Relaxed structures: LuYTl6

Shear strain was applied to LuYTl6 between [100] and [001]. The strain is the decrease of the right angle between them, in hundredths of a radian. Only the atoms relaxed in the strained cells.

LuYTl6 (P4/mmm), relaxed in PBEsol (GPAW):
{"group": "P4/mmm", "cell": {"a": 4.646, "c": 9.29}, "sites": [["Lu", "1a", 0, 0, 0], ["Tl", "1c", 0.5, 0.5, 0], ["Tl", "1d", 0.5, 0.5, 0.5], ["Tl", "4i", 0, 0.5, 0.2475], ["Y", "1b", 0, 0, 0.5]]}

LuYTl6 (P4/mmm), +1.5% shear strain between [100] and [001], relaxed in r2SCAN (VASP):
{"group": "P2/m", "cell": {"a": 4.715, "b": 4.714, "c": 9.421, "beta": 90.86}, "sites": [["Lu", "1a", 0, 0, 0], ["Tl", "1e", 0.5, 0.5, 0], ["Tl", "1h", 0.5, 0.5, 0.5], ["Tl", "2m", 0.4997, 0, 0.2472], ["Tl", "2n", 0.0001, 0.5, 0.2472], ["Y", "1c", 0, 0, 0.5]]}

LuYTl6 (P4/mmm), +1.5% shear strain between [100] and [001], relaxed in PBEsol (GPAW):
{"group": "P2/m", "cell": {"a": 4.646, "b": 4.646, "c": 9.291, "beta": 90.86}, "sites": [["Lu", "1a", 0, 0, 0], ["Tl", "1e", 0.5, 0.5, 0], ["Tl", "1h", 0.5, 0.5, 0.5], ["Tl", "2m", 0.4997, 0, 0.2475], ["Tl", "2n", 0, 0.5, 0.2475], ["Y", "1c", 0, 0, 0.5]]}

LuYTl6 (P4/mmm), +3% shear strain between [100] and [001], relaxed in r2SCAN (VASP):
{"group": "P2/m", "cell": {"a": 4.715, "b": 4.714, "c": 9.422, "beta": 91.72}, "sites": [["Lu", "1a", 0, 0, 0], ["Tl", "1e", 0.5, 0.5, 0], ["Tl", "1h", 0.5, 0.5, 0.5], ["Tl", "2m", 0.4995, 0, 0.2472], ["Tl", "2n", 0.0001, 0.5, 0.2472], ["Y", "1c", 0, 0, 0.5]]}

LuYTl6 (P4/mmm), +3% shear strain between [100] and [001], relaxed in PBEsol (GPAW):
{"group": "P2/m", "cell": {"a": 4.646, "b": 4.646, "c": 9.292, "beta": 91.72}, "sites": [["Lu", "1a", 0, 0, 0], ["Tl", "1e", 0.5, 0.5, 0], ["Tl", "1h", 0.5, 0.5, 0.5], ["Tl", "2m", 0.4995, 0, 0.2475], ["Tl", "2n", 0, 0.5, 0.2476], ["Y", "1c", 0, 0, 0.5]]}

LuYTl6 (P4/mmm), +4.5% shear strain between [100] and [001], relaxed in r2SCAN (VASP):
{"group": "P2/m", "cell": {"a": 4.716, "b": 4.714, "c": 9.423, "beta": 92.58}, "sites": [["Lu", "1a", 0, 0, 0], ["Tl", "1e", 0.5, 0.5, 0], ["Tl", "1h", 0.5, 0.5, 0.5], ["Tl", "2m", 0.4992, 0, 0.2472], ["Tl", "2n", 0.0002, 0.5, 0.2472], ["Y", "1c", 0, 0, 0.5]]}

LuYTl6 (P4/mmm), +4.5% shear strain between [100] and [001], relaxed in PBEsol (GPAW):
{"group": "P2/m", "cell": {"a": 4.647, "b": 4.646, "c": 9.293, "beta": 92.58}, "sites": [["Lu", "1a", 0, 0, 0], ["Tl", "1e", 0.5, 0.5, 0], ["Tl", "1h", 0.5, 0.5, 0.5], ["Tl", "2m", 0.4991, 0, 0.2476], ["Tl", "2n", 0, 0.5, 0.2476], ["Y", "1c", 0, 0, 0.5]]}
